Relaxed structures: Cs2PbHgCl6

The Hg and Pb atoms of Cs2PbHgCl6 were arranged in different patterns on the sites that they share. All patterns used one cell of 20 atoms with 4 of these sites, and the atoms and the lattice relaxed.

Cs2PbHgCl6 (I4/mmm), relaxed in HSE06 (VASP):
{"group": "I4/mmm", "cell": {"a": 7.795, "c": 11.037}, "sites": [["Cl", "4e", 0, 0, 0.2574], ["Cl", "8h", 0.2423, 0.2423, 0.5], ["Cs", "4d", 0, 0.5, 0.25], ["Hg", "2b", 0, 0, 0.5], ["Pb", "2a", 0, 0, 0]]}

Cs2PbHgCl6 (I4/mmm), relaxed in PBEsol (Quantum ESPRESSO):
{"group": "I4/mmm", "cell": {"a": 7.687, "c": 10.857}, "sites": [["Cl", "4e", 0, 0, 0.2571], ["Cl", "8h", 0.243, 0.243, 0.5], ["Cs", "4d", 0, 0.5, 0.25], ["Hg", "2b", 0, 0, 0.5], ["Pb", "2a", 0, 0, 0]]}

Cs2PbHgCl6 (I4/mmm), relaxed in r2SCAN (VASP):
{"group": "I4/mmm", "cell": {"a": 7.765, "c": 10.973}, "sites": [["Cl", "4e", 0, 0, 0.2573], ["Cl", "8h", 0.2428, 0.2428, 0.5], ["Cs", "4d", 0, 0.5, 0.25], ["Hg", "2b", 0, 0, 0.5], ["Pb", "2a", 0, 0, 0]]}

Cs2PbHgCl6 (P4/mmm), P4/mmm order with 67% unlike pairs, relaxed in HSE06 (VASP):
{"group": "P4/mmm", "cell": {"a": 7.751, "c": 5.6}, "sites": [["Cl", "1b", 0, 0, 0.5], ["Cl", "1d", 0.5, 0.5, 0.5], ["Cl", "4j", 0.2409, 0.2409, 0], ["Cs", "2e", 0, 0.5, 0.5], ["Hg", "1a", 0, 0, 0], ["Pb", "1c", 0.5, 0.5, 0]]}

Cs2PbHgCl6 (P4/mmm), P4/mmm order with 67% unlike pairs, relaxed in PBEsol (Quantum ESPRESSO):
{"group": "P4/mmm", "cell": {"a": 7.641, "c": 5.516}, "sites": [["Cl", "1a", 0, 0, 0], ["Cl", "1c", 0.5, 0.5, 0], ["Cl", "4k", 0.2416, 0.2416, 0.5], ["Cs", "2f", 0, 0.5, 0], ["Hg", "1b", 0, 0, 0.5], ["Pb", "1d", 0.5, 0.5, 0.5]]}

Cs2PbHgCl6 (P4/mmm), P4/mmm order with 67% unlike pairs, relaxed in r2SCAN (VASP):
{"group": "P4/mmm", "cell": {"a": 7.721, "c": 5.569}, "sites": [["Cl", "1a", 0, 0, 0], ["Cl", "1c", 0.5, 0.5, 0], ["Cl", "4k", 0.2415, 0.2415, 0.5], ["Cs", "2f", 0, 0.5, 0], ["Hg", "1b", 0, 0, 0.5], ["Pb", "1d", 0.5, 0.5, 0.5]]}

Cs2PbHgCl6 (P4/mmm), P4/mmm order with 33% unlike pairs, relaxed in HSE06 (VASP):
{"group": "P4/mmm", "cell": {"a": 5.6, "c": 10.828}, "sites": [["Cl", "2e", 0, 0.5, 0.5], ["Cl", "2f", 0, 0.5, 0], ["Cl", "2g", 0, 0, 0.2657], ["Cs", "2h", 0.5, 0.5, 0.2716], ["Hg", "1b", 0, 0, 0.5], ["Pb", "1a", 0, 0, 0]]}

Cs2PbHgCl6 (P4/mmm), P4/mmm order with 33% unlike pairs, relaxed in PBEsol (Quantum ESPRESSO):
{"group": "P4/mmm", "cell": {"a": 5.511, "c": 10.689}, "sites": [["Cl", "2e", 0, 0.5, 0.5], ["Cl", "2f", 0, 0.5, 0], ["Cl", "2g", 0, 0, 0.2639], ["Cs", "2h", 0.5, 0.5, 0.2715], ["Hg", "1b", 0, 0, 0.5], ["Pb", "1a", 0, 0, 0]]}

Cs2PbHgCl6 (P4/mmm), P4/mmm order with 33% unlike pairs, relaxed in r2SCAN (VASP):
{"group": "P4/mmm", "cell": {"a": 5.566, "c": 10.799}, "sites": [["Cl", "2e", 0, 0.5, 0.5], ["Cl", "2f", 0, 0.5, 0], ["Cl", "2g", 0, 0, 0.264], ["Cs", "2h", 0.5, 0.5, 0.2688], ["Hg", "1b", 0, 0, 0.5], ["Pb", "1a", 0, 0, 0]]}
